Magnetic moments of KSbCrO4 (R-3)

The starting structure is that of KNiAsO4 (R-3), with Ni replaced by Cr, and As replaced by Sb.

VASP relaxed the atoms and the lattice in PBE+U, with PBE PAW potentials (O, K_sv, Cr_pv, Sb), a 520 eV cutoff, Gaussian smearing of 0.05 eV, U = 3.7 eV on Cr d and 5×5×5 k-points along the computed cell's own vectors. r2SCAN was run once at that geometry, with no U, from the same starting spins. Its potential for Cr has the 3p shell in the core. The spins are collinear and spin–orbit coupling is left out, so no moment has an orbital part. An atom's moment is the part within a sphere round it, so the atoms' moments needn't add up to the cell's. In a test, such moments on V to Ni lay typically 0.2 to 0.4 μB from measured ordered moments. In a test, a search of spin orders like the one below ended with antiparallel spins for three in four known antiferromagnets, and with parallel ones for seven in eight ferromagnets.

Computing times, on virtual CPUs of a shared server
Method | k-points | Work | Runs | Total CPU time
PBE+U (VASP) | 5×5×5 | 1 cell of 14 atoms, relaxed | 5 | 4.9 h
r2SCAN (VASP) | 5×5×5 | 1 cell of 14 atoms, fixed geometry | 1 | 41 min
A total includes any relaxation, mostly from another method's geometry, and further runs for band edges, spin states, other properties or references, whose cells and meshes can differ.

The PBE+U formation energy is against the pure elements, each relaxed by the same method but with no U on Cr. It includes the fitted corrections of Wang et al. (2021) that the Materials Project uses: −0.687 eV for each O and −1.999 eV for each Cr. In a test on known compounds, such values lay typically 0.05 eV per atom from measured enthalpies, and over 0.18 in one case of ten. It doesn't show whether the crystal is stable against other compounds.

Net spin moment of the 14-atom cell: PBE+U gives 6.00 μB, r2SCAN gives 6.00 μB
Formation energy: PBE+U gives −1.983 eV/atom
Volume: PBE+U gives 17.04 Å³ per atom

In PBE+U the state given has parallel spins, and a gap at the computed k-points. Its spins started with sizes of 4 μB on Cr. The crystal was first relaxed from a start with parallel spins, and two other patterns of signs were then tried at that geometry. The first state is the one given. The nearest other had antiparallel spins that cancel, and lay within 1 meV per atom of Cr of it, above or below. So small a difference leaves the true order open. The relaxation kept the symmetry of the atoms and their starting spins. Any distortions of under 0.02 Å were then averaged out.

The crystal is trigonal (R-3). Its 14-atom cell in extended XYZ format, in Å:
14
Lattice="-5.3951 0 0 2.6975 -4.6723 0 2.6975 1.5574 9.4628" pbc="T T T"
O 0 -3.115 6.13
O 0 0 3.333
O -1.659 -2.919 1.145
O -2.038 0.023 1.145
O -1 -1.339 8.318
O 1.659 -0.196 8.318
O 1 -1.776 1.145
O 2.038 -3.137 8.318
K 0 0 5.947
K 0 -3.115 3.516
Cr 2.698 -1.557 9.429
Cr -2.698 -1.557 0.034
Sb 0 0 1.45
Sb 0 -3.115 8.013

Spin moments in μB, in the same order of atoms:
PBE+U: 0.00 0.00 −0.02 −0.02 −0.02 −0.02 −0.02 −0.02 0.00 0.00 2.94 2.94 0.01 0.01
r2SCAN: 0.00 0.00 0.00 0.00 0.00 0.00 0.00 0.00 0.00 0.00 2.87 2.87 0.02 0.02